Relaxed structures from a DFT study of Zr on Ga's site in GaSb (F-43m)

They can include metastable forms and reference structures, such as a clean host or a free molecule. Learned potentials proposed many of the starting structures, and made any amorphous part.

A periodic cell (Ga26Sb27Zr, charge -1), relaxed in HSE06:
54
Lattice="9.157 0 -9.157 0 9.157 -9.157 9.157 9.157 0" pbc="T T T"
Ga 12.08 12.108 -18.283
Ga 15.124 15.234 -18.124
Sb 10.397 10.461 -17.068
Sb 16.857 16.875 -16.857
Sb 13.67 13.589 -16.733
Ga 9.14 6.165 -15.251
Ga 12.123 9.334 -15.348
Ga 15.269 18.299 -15.28
Ga 12.242 15.24 -15.239
Sb 10.705 7.707 -13.754
Sb 10.752 13.58 -13.817
Sb 13.783 10.644 -13.693
Sb 7.624 10.72 -13.743
Sb 16.826 13.757 -13.696
Sb 13.749 16.795 -13.722
Ga 9.374 15.211 -12.343
Ga 6.127 6.121 -12.184
Ga 12.208 6.174 -12.205
Ga 9.158 9.19 -12.214
Ga 12.285 12.188 -12.16
Ga 12.196 18.296 -12.192
Ga 9.149 3.034 -12.139
Ga 15.399 9.388 -12.048
Sb 10.71 4.615 -10.684
Sb 7.65 7.667 -10.664
Sb 4.575 10.718 -10.682
Sb 10.691 10.7 -10.657
Sb 7.659 13.827 -10.665
Sb 13.706 7.653 -10.589
Sb 13.77 13.757 -10.645
Sb 10.61 16.869 -10.616
Sb 17.208 10.69 -10.26
Ga 6.166 3.03 -9.167
Ga 3.06 6.164 -9.172
Ga 9.165 6.108 -9.146
Ga 6.105 9.188 -9.148
Ga 12.213 9.194 -9.082
Ga 9.19 12.258 -9.126
Sb 7.621 4.617 -7.604
Sb 10.707 7.621 -7.602
Sb 4.561 7.706 -7.604
Sb 7.665 10.698 -7.618
Sb 13.751 10.737 -7.602
Sb 10.698 13.807 -7.613
Ga 9.18 2.957 -6.236
Ga 3.065 3.113 -6.085
Ga 6.111 6.179 -6.092
Ga 9.232 9.189 -6.087
Ga 6.159 12.193 -6.033
Sb 4.59 4.655 -4.561
Sb 7.741 7.638 -4.582
Sb 10.712 10.735 -4.551
Ga 6.11 3.112 -3.043
Zr 7.73 7.767 -1.43

A periodic cell (Ga26Sb27Zr, charge -2, net moment 3 μB), relaxed in HSE06:
54
Lattice="9.157 0 -9.157 0 9.157 -9.157 9.157 9.157 0" pbc="T T T"
Ga 12.102 12.106 -18.27
Ga 15.261 15.266 -18.078
Sb 10.387 10.456 -17.09
Sb 13.677 13.665 -16.774
Sb 16.933 16.976 -16.802
Ga 12.087 9.267 -15.386
Ga 9.204 12.105 -15.372
Ga 6.122 9.136 -15.258
Ga 18.271 15.301 -15.265
Ga 15.277 12.216 -15.23
Ga 12.223 15.26 -15.247
Sb 13.701 10.67 -13.77
Sb 10.696 13.664 -13.795
Sb 10.702 7.661 -13.747
Sb 7.631 10.715 -13.733
Sb 16.815 13.733 -13.701
Sb 13.746 16.79 -13.718
Ga 6.123 6.105 -12.188
Ga 12.244 6.172 -12.182
Ga 3.053 9.137 -12.181
Ga 9.171 9.178 -12.214
Ga 12.24 12.216 -12.195
Ga 9.396 15.265 -12.205
Ga 9.148 3.036 -12.133
Ga 15.34 9.442 -12.137
Sb 10.723 4.612 -10.675
Sb 7.649 7.653 -10.665
Sb 13.792 7.683 -10.65
Sb 4.586 10.716 -10.681
Sb 10.703 10.693 -10.658
Sb 13.765 13.732 -10.653
Sb 7.659 13.765 -10.657
Sb 10.663 16.977 -10.528
Sb 17.085 10.64 -10.381
Ga 6.175 3.035 -9.163
Ga 12.204 15.301 -9.194
Ga 9.176 6.109 -9.137
Ga 6.103 9.177 -9.141
Ga 12.254 9.178 -9.121
Ga 9.182 12.236 -9.132
Sb 7.638 4.61 -7.592
Sb 4.57 7.661 -7.611
Sb 10.703 7.657 -7.611
Sb 7.658 10.693 -7.608
Sb 13.764 10.725 -7.598
Sb 10.695 13.785 -7.615
Ga 3.068 3.098 -6.085
Ga 6.131 6.169 -6.069
Ga 9.196 9.178 -6.057
Sb 4.601 4.632 -4.554
Sb 7.668 7.679 -4.523
Sb 10.714 10.725 -4.543
Ga 6.127 3.095 -3.032
Zr 7.7 7.677 -1.452

A periodic cell (Ga26Sb27Zr, charge +1), relaxed in DD-RSH-CAM:
54
Lattice="9.157 0 -9.157 0 9.157 -9.157 9.157 9.157 0" pbc="T T T"
Ga 12.094 12.118 -18.268
Ga 15.183 15.22 -18.116
Sb 10.397 10.469 -17.072
Sb 16.885 16.901 -16.806
Sb 13.648 13.64 -16.727
Ga 12.075 9.252 -15.397
Ga 9.204 12.121 -15.375
Ga 9.16 6.111 -15.236
Ga 6.124 9.185 -15.228
Ga 15.31 12.23 -15.216
Sb 13.663 10.704 -13.808
Sb 10.745 13.64 -13.822
Sb 10.694 7.689 -13.748
Sb 7.666 10.73 -13.721
Sb 16.816 13.738 -13.673
Sb 13.771 16.79 -13.7
Ga 9.365 15.22 -12.28
Ga 6.144 6.121 -12.168
Ga 12.225 6.152 -12.224
Ga 3.088 9.185 -12.189
Ga 9.167 9.177 -12.2
Ga 15.297 9.468 -12.174
Ga 12.256 12.231 -12.161
Ga 9.194 3.047 -12.133
Sb 10.73 4.63 -10.653
Sb 7.655 7.668 -10.659
Sb 13.792 7.674 -10.668
Sb 10.698 10.703 -10.677
Sb 13.794 13.739 -10.651
Sb 7.645 13.774 -10.67
Sb 4.594 10.729 -10.646
Sb 10.667 16.905 -10.582
Sb 17.069 10.622 -10.396
Ga 6.175 3.047 -9.116
Ga 3.075 6.112 -9.149
Ga 9.169 6.126 -9.144
Ga 6.115 9.176 -9.146
Ga 12.232 9.2 -9.119
Ga 9.194 12.224 -9.118
Sb 7.661 4.63 -7.584
Sb 4.568 7.689 -7.617
Sb 10.696 7.652 -7.618
Sb 7.64 10.7 -7.613
Sb 13.765 10.707 -7.603
Sb 10.701 13.764 -7.61
Ga 3.059 3.063 -6.093
Ga 6.091 6.15 -6.087
Ga 12.231 6.154 -6.083
Ga 9.195 9.197 -6.078
Sb 4.574 4.615 -4.582
Sb 7.65 7.668 -4.518
Sb 10.708 10.707 -4.543
Ga 6.085 3.082 -3.071
Zr 7.792 7.71 -1.363

A periodic cell (Ga26Sb27Zr, charge -1, net moment 2 μB), relaxed in DD-RSH-CAM:
54
Lattice="9.157 0 -9.157 0 9.157 -9.157 9.157 9.157 0" pbc="T T T"
Ga 12.083 12.096 -18.261
Ga 15.216 15.226 -18.126
Sb 10.36 10.429 -17.116
Sb 13.652 13.648 -16.761
Sb 16.898 16.92 -16.811
Ga 12.072 9.275 -15.402
Ga 9.213 12.099 -15.391
Ga 9.128 6.126 -15.255
Ga 6.13 9.153 -15.244
Ga 15.277 12.22 -15.225
Ga 12.226 15.272 -15.236
Sb 10.698 7.674 -13.755
Sb 13.685 10.671 -13.785
Sb 10.697 13.655 -13.809
Sb 7.647 10.729 -13.728
Sb 16.813 13.73 -13.694
Sb 13.757 16.793 -13.709
Ga 6.132 6.109 -12.181
Ga 12.239 6.174 -12.197
Ga 3.072 9.156 -12.175
Ga 9.166 9.176 -12.213
Ga 12.242 12.223 -12.197
Ga 9.354 15.245 -12.236
Ga 9.166 3.046 -12.132
Ga 15.325 9.429 -12.149
Sb 10.73 4.62 -10.666
Sb 7.653 7.656 -10.662
Sb 4.594 10.73 -10.665
Sb 10.704 10.695 -10.672
Sb 13.773 13.732 -10.658
Sb 13.776 7.694 -10.64
Sb 7.675 13.752 -10.632
Sb 10.663 16.941 -10.55
Sb 17.084 10.642 -10.382
Ga 6.175 3.045 -9.151
Ga 3.058 6.129 -9.184
Ga 9.174 6.113 -9.139
Ga 6.106 9.175 -9.145
Ga 12.239 9.202 -9.108
Ga 9.209 12.217 -9.108
Sb 7.645 4.617 -7.586
Sb 10.704 7.65 -7.611
Sb 4.562 7.674 -7.614
Sb 7.646 10.696 -7.609
Sb 13.773 10.723 -7.596
Sb 10.709 13.778 -7.606
Ga 3.077 3.089 -6.08
Ga 6.118 6.171 -6.074
Ga 9.212 9.204 -6.073
Sb 4.599 4.633 -4.557
Sb 7.674 7.697 -4.54
Sb 10.722 10.725 -4.536
Ga 6.124 3.104 -3.035
Zr 7.765 7.735 -1.388

A periodic cell (Ga26Sb27Zr, charge -2, net moment 1 μB), relaxed in DD-RSH-CAM:
54
Lattice="9.157 0 -9.157 0 9.157 -9.157 9.157 9.157 0" pbc="T T T"
Ga 12.102 12.113 -18.245
Ga 15.253 15.374 -18.113
Sb 10.362 10.421 -17.119
Sb 13.737 13.694 -16.817
Sb 17.061 17.107 -16.798
Ga 12.079 9.282 -15.381
Ga 9.188 12.076 -15.402
Ga 6.127 9.143 -15.263
Ga 12.277 15.26 -15.282
Ga 18.257 15.314 -15.267
Ga 15.283 12.221 -15.231
Sb 10.786 13.583 -13.889
Sb 10.697 7.663 -13.751
Sb 13.748 10.634 -13.763
Sb 7.624 10.721 -13.725
Sb 16.81 13.741 -13.7
Sb 13.745 16.802 -13.71
Ga 9.409 15.144 -12.329
Ga 6.115 6.107 -12.183
Ga 12.219 6.17 -12.178
Ga 9.162 9.172 -12.218
Ga 12.277 12.18 -12.199
Ga 6.136 12.275 -12.171
Ga 12.186 18.29 -12.165
Ga 9.14 3.039 -12.13
Ga 15.306 9.381 -12.057
Sb 10.716 4.604 -10.666
Sb 7.644 7.653 -10.66
Sb 4.579 10.731 -10.674
Sb 10.689 10.702 -10.67
Sb 7.756 13.794 -10.718
Sb 13.66 7.751 -10.624
Sb 13.765 13.725 -10.649
Sb 10.581 16.851 -10.613
Sb 17.15 10.632 -10.334
Ga 6.177 3.013 -9.161
Ga 12.193 15.292 -9.19
Ga 9.167 6.103 -9.134
Ga 6.094 9.18 -9.144
Ga 12.187 9.226 -9.065
Ga 9.19 12.24 -9.132
Sb 7.624 4.609 -7.589
Sb 10.683 7.64 -7.584
Sb 4.557 7.667 -7.611
Sb 7.653 10.697 -7.614
Sb 13.749 10.742 -7.577
Sb 10.685 13.786 -7.601
Ga 3.058 3.112 -6.063
Ga 6.125 6.18 -6.056
Ga 9.186 9.181 -6.048
Sb 4.596 4.642 -4.537
Sb 7.728 7.633 -4.5
Sb 10.703 10.727 -4.536
Zr 7.68 7.722 -1.378

A periodic cell (Ga26Sb27Zr, net moment 1 μB), relaxed in DD-RSH-CAM:
54
Lattice="9.157 0 -9.157 0 9.157 -9.157 9.157 9.157 0" pbc="T T T"
Ga 12.083 12.104 -18.26
Ga 15.159 15.233 -18.113
Sb 10.375 10.445 -17.094
Sb 16.886 16.899 -16.824
Sb 13.655 13.619 -16.733
Ga 12.082 9.299 -15.388
Ga 9.208 12.107 -15.388
Ga 6.124 9.158 -15.252
Ga 9.146 6.134 -15.244
Ga 15.301 12.209 -15.204
Ga 12.237 15.282 -15.239
Sb 10.703 7.694 -13.761
Sb 13.711 10.66 -13.765
Sb 10.746 13.616 -13.821
Sb 7.65 10.725 -13.733
Sb 16.82 13.74 -13.685
Sb 13.761 16.798 -13.706
Ga 9.37 15.224 -12.309
Ga 6.136 6.117 -12.176
Ga 12.222 6.167 -12.216
Ga 3.062 9.159 -12.182
Ga 9.166 9.177 -12.21
Ga 12.271 12.205 -12.172
Ga 9.174 3.046 -12.129
Ga 15.351 9.43 -12.112
Sb 10.731 4.622 -10.662
Sb 7.653 7.665 -10.66
Sb 4.583 10.725 -10.661
Sb 10.693 10.703 -10.67
Sb 13.783 13.74 -10.65
Sb 7.65 13.804 -10.669
Sb 13.769 7.676 -10.643
Sb 10.647 16.894 -10.582
Sb 17.114 10.641 -10.352
Ga 3.069 6.132 -9.163
Ga 6.179 3.044 -9.139
Ga 9.172 6.118 -9.141
Ga 6.105 9.176 -9.145
Ga 12.23 9.202 -9.107
Ga 9.188 12.243 -9.126
Sb 7.649 4.623 -7.583
Sb 10.701 7.648 -7.608
Sb 4.553 7.695 -7.608
Sb 7.646 10.702 -7.619
Sb 13.766 10.723 -7.599
Sb 10.697 13.787 -7.613
Ga 3.06 3.087 -6.091
Ga 6.096 6.166 -6.088
Ga 9.204 9.2 -6.076
Sb 4.583 4.63 -4.57
Sb 7.675 7.665 -4.535
Sb 10.712 10.723 -4.541
Ga 6.103 3.094 -3.053
Zr 7.792 7.717 -1.367

A periodic cell (Ga26Sb27Zr, charge -3), relaxed in DD-RSH-CAM:
54
Lattice="9.157 0 -9.157 0 9.157 -9.157 9.157 9.157 0" pbc="T T T"
Ga 12.135 12.154 -18.243
Ga 15.354 15.388 -18.021
Sb 10.419 10.415 -17.143
Sb 13.781 13.715 -16.798
Sb 17.113 17.29 -16.787
Ga 12.104 9.295 -15.354
Ga 9.2 12.04 -15.425
Ga 12.291 15.258 -15.296
Ga 18.186 15.375 -15.307
Ga 15.281 12.215 -15.201
Sb 10.871 13.504 -13.939
Sb 10.697 7.654 -13.763
Sb 13.796 10.606 -13.709
Sb 7.619 10.708 -13.733
Sb 16.816 13.757 -13.701
Sb 13.722 16.805 -13.692
Ga 9.475 15.07 -12.417
Ga 6.103 6.099 -12.177
Ga 12.223 6.191 -12.172
Ga 9.165 9.161 -12.227
Ga 12.306 12.143 -12.177
Ga 9.09 3.022 -12.114
Ga 15.347 9.37 -12.009
Sb 7.758 13.845 -10.833
Sb 10.716 4.596 -10.689
Sb 7.641 7.648 -10.657
Sb 4.583 10.746 -10.687
Sb 10.665 10.706 -10.664
Sb 10.551 16.806 -10.671
Sb 13.665 7.707 -10.556
Sb 13.76 13.721 -10.624
Sb 17.193 10.639 -10.247
Ga 9.13 12.284 -9.186
Ga 12.172 15.305 -9.185
Ga 6.171 2.994 -9.143
Ga 9.171 6.084 -9.139
Ga 6.088 9.186 -9.145
Ga 12.16 9.206 -9.072
Sb 7.627 4.593 -7.587
Sb 10.659 7.633 -7.57
Sb 4.563 7.662 -7.603
Sb 7.647 10.712 -7.617
Sb 13.707 10.743 -7.576
Sb 10.626 13.81 -7.618
Ga 3.011 3.136 -6.083
Ga 6.14 6.169 -6.057
Ga 15.25 9.156 -6.097
Ga 9.144 9.164 -6.033
Sb 4.576 4.646 -4.555
Sb 7.765 7.556 -4.477
Sb 10.667 10.741 -4.547
Ga 6.138 3.12 -3.05
Ga 12.156 9.154 -3.008
Zr 7.624 7.723 -1.363

A periodic cell (Ga26Sb27Zr, charge -1), relaxed in DD-RSH-CAM:
54
Lattice="9.157 0 -9.157 0 9.157 -9.157 9.157 9.157 0" pbc="T T T"
Ga 12.07 12.095 -18.285
Ga 15.123 15.237 -18.113
Sb 10.373 10.433 -17.092
Sb 16.877 16.887 -16.86
Sb 13.663 13.58 -16.735
Ga 12.113 9.334 -15.359
Ga 15.271 18.3 -15.283
Ga 9.144 6.165 -15.249
Ga 15.315 12.194 -15.189
Ga 12.243 15.239 -15.238
Sb 10.71 7.708 -13.752
Sb 10.751 13.571 -13.824
Sb 13.775 10.639 -13.703
Sb 7.623 10.722 -13.74
Sb 16.825 13.758 -13.694
Sb 13.749 16.797 -13.721
Ga 9.385 15.214 -12.344
Ga 6.127 6.125 -12.185
Ga 12.215 6.176 -12.202
Ga 9.158 9.19 -12.215
Ga 12.287 12.189 -12.16
Ga 12.194 18.299 -12.19
Ga 9.149 3.03 -12.137
Ga 15.398 9.402 -12.049
Sb 10.712 4.616 -10.682
Sb 7.651 7.667 -10.662
Sb 4.579 10.72 -10.683
Sb 10.691 10.701 -10.661
Sb 7.662 13.836 -10.662
Sb 13.715 7.664 -10.592
Sb 13.772 13.759 -10.646
Sb 10.607 16.881 -10.597
Sb 17.216 10.673 -10.253
Ga 6.168 3.026 -9.169
Ga 3.062 6.165 -9.168
Ga 9.165 6.107 -9.145
Ga 6.104 9.188 -9.149
Ga 12.211 9.197 -9.082
Ga 9.188 12.257 -9.127
Sb 7.621 4.617 -7.603
Sb 10.707 7.618 -7.601
Sb 4.563 7.707 -7.6
Sb 7.661 10.698 -7.618
Sb 13.748 10.741 -7.601
Sb 10.697 13.805 -7.614
Ga 9.178 2.944 -6.247
Ga 3.065 3.115 -6.084
Ga 6.113 6.181 -6.087
Ga 9.231 9.191 -6.088
Sb 4.591 4.655 -4.561
Sb 7.737 7.649 -4.573
Sb 10.713 10.738 -4.553
Ga 6.114 3.119 -3.039
Zr 7.726 7.751 -1.435

A periodic cell (Ga26Sb27Zr, charge -2, net moment 3 μB), relaxed in DD-RSH-CAM:
54
Lattice="9.157 0 -9.157 0 9.157 -9.157 9.157 9.157 0" pbc="T T T"
Ga 12.091 12.092 -18.271
Ga 15.266 15.269 -18.061
Sb 10.359 10.427 -17.118
Sb 13.669 13.656 -16.777
Sb 16.956 17.002 -16.814
Ga 12.075 9.269 -15.397
Ga 9.203 12.091 -15.384
Ga 18.268 15.304 -15.269
Ga 15.28 18.292 -15.261
Ga 15.275 12.216 -15.229
Ga 12.222 15.258 -15.248
Sb 13.694 10.664 -13.777
Sb 10.693 13.655 -13.803
Sb 10.703 7.661 -13.749
Sb 7.628 10.716 -13.732
Sb 16.816 13.732 -13.7
Sb 13.746 16.788 -13.718
Ga 6.124 6.106 -12.187
Ga 12.249 6.176 -12.181
Ga 3.05 9.136 -12.18
Ga 9.171 9.178 -12.216
Ga 12.241 12.216 -12.196
Ga 9.414 15.268 -12.2
Ga 9.147 3.032 -12.128
Ga 15.345 9.457 -12.134
Sb 10.725 4.613 -10.675
Sb 7.651 7.654 -10.664
Sb 4.588 10.717 -10.683
Sb 10.703 10.693 -10.659
Sb 13.767 13.732 -10.653
Sb 7.661 13.776 -10.655
Sb 13.804 7.684 -10.649
Sb 10.652 17.003 -10.504
Sb 17.104 10.625 -10.361
Ga 6.179 3.03 -9.163
Ga 12.201 15.304 -9.197
Ga 9.176 6.107 -9.137
Ga 6.103 9.178 -9.141
Ga 12.256 9.177 -9.123
Ga 9.181 12.237 -9.133
Sb 7.638 4.611 -7.589
Sb 4.568 7.661 -7.609
Sb 10.702 7.657 -7.611
Sb 7.657 10.693 -7.608
Sb 13.762 10.726 -7.598
Sb 10.693 13.787 -7.617
Ga 3.066 3.1 -6.086
Ga 6.133 6.173 -6.064
Ga 9.195 9.177 -6.055
Sb 4.6 4.632 -4.555
Sb 7.67 7.679 -4.511
Sb 10.714 10.726 -4.543
Ga 6.129 3.101 -3.031
Zr 7.7 7.673 -1.452
